Relaxed structures: Fe3Ge

In Fe3Ge, one Ge atom in 8 was replaced by Cr, Ag or Pt. All runs used one cell of 32 atoms, in which the atoms and the lattice relaxed.

Cr substituting for Ge in Fe3Ge (Fm-3m), 1 in 8, spin-polarized, relaxed in r2SCAN (doubtful):
{"group": "Fm-3m", "cell": {"a": 11.506}, "sites": [["Cr", "4b", 0, 0, 0.5], ["Fe", "8c", 0.25, 0.25, 0.25], ["Fe", "24e", 0, 0, 0.2496], ["Fe", "32f", 0.1237, 0.1237, 0.3763], ["Fe", "32f", 0.125, 0.125, 0.125], ["Ge", "4a", 0, 0, 0], ["Ge", "24d", 0, 0.25, 0.25]]}

Cr substituting for Ge in Fe3Ge (Fm-3m), 1 in 8, spin-polarized, relaxed in PBEsol (doubtful):
{"group": "Fm-3m", "cell": {"a": 11.247}, "sites": [["Cr", "4b", 0, 0, 0.5], ["Fe", "8c", 0.25, 0.25, 0.25], ["Fe", "24e", 0, 0, 0.2504], ["Fe", "32f", 0.123, 0.123, 0.377], ["Fe", "32f", 0.1252, 0.1252, 0.1252], ["Ge", "4a", 0, 0, 0], ["Ge", "24d", 0, 0.25, 0.25]]}

Ag substituting for Ge in Fe3Ge (Fm-3m), 1 in 8, spin-polarized, relaxed in r2SCAN:
{"group": "Fm-3m", "cell": {"a": 11.584}, "sites": [["Ag", "4b", 0, 0, 0.5], ["Fe", "8c", 0.25, 0.25, 0.25], ["Fe", "24e", 0, 0, 0.2494], ["Fe", "32f", 0.1255, 0.1255, 0.1255], ["Fe", "32f", 0.1277, 0.1277, 0.3723], ["Ge", "4a", 0, 0, 0], ["Ge", "24d", 0, 0.25, 0.25]]}

Ag substituting for Ge in Fe3Ge (Fm-3m), 1 in 8, spin-polarized, relaxed in PBEsol:
{"group": "Fm-3m", "cell": {"a": 11.322}, "sites": [["Ag", "4b", 0, 0, 0.5], ["Fe", "8c", 0.25, 0.25, 0.25], ["Fe", "24e", 0, 0, 0.2525], ["Fe", "32f", 0.1245, 0.1245, 0.1245], ["Fe", "32f", 0.129, 0.129, 0.371], ["Ge", "4a", 0, 0, 0], ["Ge", "24d", 0, 0.25, 0.25]]}

Pt substituting for Ge in Fe3Ge (Fm-3m), 1 in 8, spin-polarized, relaxed in r2SCAN:
{"group": "Fm-3m", "cell": {"a": 11.564}, "sites": [["Fe", "8c", 0.25, 0.25, 0.25], ["Fe", "24e", 0, 0, 0.249], ["Fe", "32f", 0.1249, 0.1249, 0.1249], ["Fe", "32f", 0.1265, 0.1265, 0.3735], ["Ge", "4a", 0, 0, 0], ["Ge", "24d", 0, 0.25, 0.25], ["Pt", "4b", 0, 0, 0.5]]}

Pt substituting for Ge in Fe3Ge (Fm-3m), 1 in 8, spin-polarized, relaxed in PBEsol:
{"group": "Fm-3m", "cell": {"a": 11.314}, "sites": [["Fe", "8c", 0.25, 0.25, 0.25], ["Fe", "24e", 0, 0, 0.2529], ["Fe", "32f", 0.1246, 0.1246, 0.1246], ["Fe", "32f", 0.1284, 0.1284, 0.3716], ["Ge", "4a", 0, 0, 0], ["Ge", "24d", 0, 0.25, 0.25], ["Pt", "4b", 0, 0, 0.5]]}
